Computed properties of CuClI (P1)

CuClI was modelled from CuClI (P-1) by rearranging the Cl and I atoms into a pattern of space group P1.

We optimised the atoms and lattice with plane-wave PBEsol in GPAW. We then ran LDA+U (VASP; U = 5.2 eV on Cu d) on the result.

Computing times, on virtual CPUs of a shared Intel Xeon server
Method | k-points | One run
PBEsol (GPAW) | 5×6×4 | 3.8 min on 8 CPUs
LDA+U (VASP) | 5×6×4 | not given
r2SCAN (VASP) | 5×6×4 | not given
TM (VASP) | 5×6×4 | not given
One run is the wall time to compute the 12-atom cell from scratch, at fixed geometry with those k-points, plus any analysis of its bands, orbitals and charges, which differs between methods.

The cell's proportions changed by 38% as it relaxed. The formation energy's elemental references include the I2 molecule. The density of states is a broadened average over interpolated bands, and can be 20% or more from the value at the Fermi level itself. The k-mesh alone can make changes of about 3% in the density of states, so its trend here is hardly resolved. In PBEsol another ordering, of space group P-1, lies 10 meV/atom lower.

The crystal is triclinic (P1). Its primitive cell in POSCAR format:
CuClI
1.0
2.5931 -7.0204 3.2209
0.4549 5.6809 2.9824
-4.9911 -1.1446 6.2438
Cl I Cu
4 4 4
Direct
0.7677 0.9812 0.6027
0.7437 0.5312 0.8623
0.7368 0.5274 0.3825
0.2624 0.4516 0.6327
0.2512 0.5106 0.1259
0.249 0.9971 0.3781
0.2501 0.9712 0.8831
0.7538 0.0315 0.1081
0.0008 0.9955 0.7358
0.5106 0.51 0.2574
0.5162 0.5048 0.7311
0.9577 0.988 0.3002

Method | Formation energy (eV/atom) | Volume per atom (Å³) | Density of states within 0.4 eV of E_F (states/eV per atom)
PBEsol | −0.431 | 26.24 | 0.54
LDA+U | n/a | n/a | 0.46

It has no band gap in PBEsol, and the states at the Fermi level are mainly Cu d and I p. Local-orbital PBEsol in the program SIESTA has no result, as it relaxes the crystal to another structure. The hybrid HSE06 in the program VASP has no result, as it failed a test of convergence.